Computed properties of SnGeSiS6 (P2)

SnGeSiS6 was built from SnGeSiO6 (P2; itself made from SiO2 by substitution) by replacing O by S.

How was it computed?
We optimised the atoms and lattice with plane-wave PBEsol in VASP, keeping the symmetry. We then ran the hybrid HSE06@PBE (GPAW) and SCAN (VASP) on the result. For comparison we relaxed it with the machine-learned potential SevenNet-0.

Computing times, on virtual CPUs of a shared server
Method | k-points | One run
PBEsol (VASP) | 5×4×4 | not given
SCAN (VASP) | 5×4×4 | not given
HSE06@PBE (GPAW) | 3×2×3 | 2.1 min on 4 CPUs
SevenNet-0 | n/a | under 1 s on 1 CPU
One run is the wall time to compute the 9-atom cell from scratch, at fixed geometry with those k-points, plus any analysis of its bands, orbitals and charges, which differs between methods.

A machine-learned potential finds that this structure, once disturbed, distorts and gains at least 107 meV per atom. The formation energy's elemental references include the S8 molecule.

Where are the atoms?
The crystal is monoclinic (P2). Its primitive cell in extended XYZ format, in Å:
9
Lattice="6.5544 0 0.1229 0 7.2503 0 -3.1723 0 5.5967" pbc="T T T"
S 3.44 3.488 3.909
S -1.501 1.275 4.639
S 1.817 6.123 4.875
S -0.058 3.488 1.81
S 4.883 1.275 1.08
S 1.565 6.123 0.845
Si -1.586 2.377 2.798
Ge 3.277 0.057 0.061
Sn 1.691 4.797 2.86

Si has 4 S at 2.13 to 2.15 Å; Sn has 4 S at 2.42 Å; Ge has 4 S at 2.22 to 2.26 Å.

What is known of its stability?
At 0 K, SevenNet-0 finds it unstable, with imaginary vibration at the zone centre (down to 69i cm⁻¹).

What does the calculation predict?
Property | Method and value
Band gap (eV) | PBEsol gives 1.08, HSE06@PBE gives 2.11, SCAN gives 1.42
Formation energy (eV/atom) | PBEsol gives −0.220, SevenNet-0 gives −0.222
Volume per atom (Å³) | PBEsol gives 29.87, SevenNet-0 gives 31.60
Harmonic-mean electron mass (m_e) | PBEsol gives 0.218
Harmonic-mean hole mass (m_e) | PBEsol gives 1.25

In PBEsol the gap is direct; the valence edge is mainly S p.